Relaxed structures: Ge3N4

In Ge3N4, one Ge atom in 12 (4-fold site) was replaced by Cu or Nb. All runs used one cell of 28 atoms, in which the atoms and the lattice relaxed.

Cu substituting for Ge (4-fold site) in Ge3N4 (I41/amd), 1 in 12, relaxed in r2SCAN (VASP):
{"group": "P-4m2", "cell": {"a": 5.831, "c": 8.245}, "sites": [["Cu", "1a", 0, 0, 0], ["Ge", "1c", 0.5, 0.5, 0.5], ["Ge", "2g", 0, 0.5, 0.7522], ["Ge", "4j", 0, 0.2509, 0.3753], ["Ge", "4k", 0.2509, 0.5, 0.1259], ["N", "4j", 0, 0.2341, 0.6172], ["N", "4j", 0, 0.2732, 0.1369], ["N", "4k", 0.236, 0.5, 0.3693], ["N", "4k", 0.2671, 0.5, 0.8829]]}

Cu substituting for Ge (4-fold site) in Ge3N4 (I41/amd), 1 in 12, relaxed in PBEsol (VASP):
{"group": "P-4m2", "cell": {"a": 5.83, "c": 8.249}, "sites": [["Cu", "1a", 0, 0, 0], ["Ge", "1c", 0.5, 0.5, 0.5], ["Ge", "2g", 0, 0.5, 0.7522], ["Ge", "4j", 0, 0.2509, 0.3751], ["Ge", "4k", 0.2505, 0.5, 0.1258], ["N", "4j", 0, 0.2343, 0.6171], ["N", "4j", 0, 0.2718, 0.1364], ["N", "4k", 0.2361, 0.5, 0.3692], ["N", "4k", 0.2671, 0.5, 0.8829]]}

Nb substituting for Ge (4-fold site) in Ge3N4 (I41/amd), 1 in 12, spin-polarized, relaxed in r2SCAN (VASP):
{"group": "P-4m2", "cell": {"a": 5.863, "c": 8.314}, "sites": [["Ge", "1c", 0.5, 0.5, 0.5], ["Ge", "2g", 0, 0.5, 0.7488], ["Ge", "4j", 0, 0.2532, 0.3787], ["Ge", "4k", 0.2526, 0.5, 0.1294], ["N", "4j", 0, 0.2326, 0.6174], ["N", "4j", 0, 0.2741, 0.1398], ["N", "4k", 0.2358, 0.5, 0.3702], ["N", "4k", 0.2653, 0.5, 0.8836], ["Nb", "1a", 0, 0, 0]]}

Nb substituting for Ge (4-fold site) in Ge3N4 (I41/amd), 1 in 12, spin-polarized, relaxed in PBEsol (VASP):
{"group": "P-4m2", "cell": {"a": 5.876, "c": 8.286}, "sites": [["Ge", "1c", 0.5, 0.5, 0.5], ["Ge", "2g", 0, 0.5, 0.7491], ["Ge", "4j", 0, 0.2526, 0.3787], ["Ge", "4k", 0.2533, 0.5, 0.1286], ["N", "4j", 0, 0.2327, 0.6181], ["N", "4j", 0, 0.2718, 0.1375], ["N", "4k", 0.2355, 0.5, 0.3691], ["N", "4k", 0.2655, 0.5, 0.8835], ["Nb", "1a", 0, 0, 0]]}
